Relaxed structures: TaNbO5

In TaNbO5, every Nb atom was replaced by V or Sb. Each began in the structure of TaNbO5, and the atoms and the lattice relaxed within its symmetry.

TaNbO5 (I4mm), unstable to distortion according to a learned potential, relaxed in WC (SIESTA):
{"group": "I4mm", "cell": {"a": 5.255, "c": 9.558}, "sites": [["Nb", "2a", 0, 0, 0.1979], ["O", "2a", 0, 0, 0.9994], ["O", "8c", 0.2499, 0.2499, 0.7499], ["Ta", "2a", 0, 0, 0.803]]}

TaVO5 (I4mm), unstable to distortion according to a learned potential, relaxed in WC (SIESTA):
{"group": "I4mm", "cell": {"a": 5.101, "c": 9.126}, "sites": [["O", "2a", 0, 0, 0.0073], ["O", "8c", 0.2426, 0.2426, 0.2477], ["Ta", "2a", 0, 0, 0.8021], ["V", "2a", 0, 0, 0.2001]]}

TaVO5 (I4mm), held on the lattice of TaNbO5, relaxed in WC (SIESTA):
{"group": "I4mm", "cell": {"a": 5.255, "c": 9.557}, "sites": [["O", "2a", 0, 0, 0.0059], ["O", "8c", 0.2432, 0.2432, 0.2478], ["Ta", "2a", 0, 0, 0.8039], ["V", "2a", 0, 0, 0.1989]]}
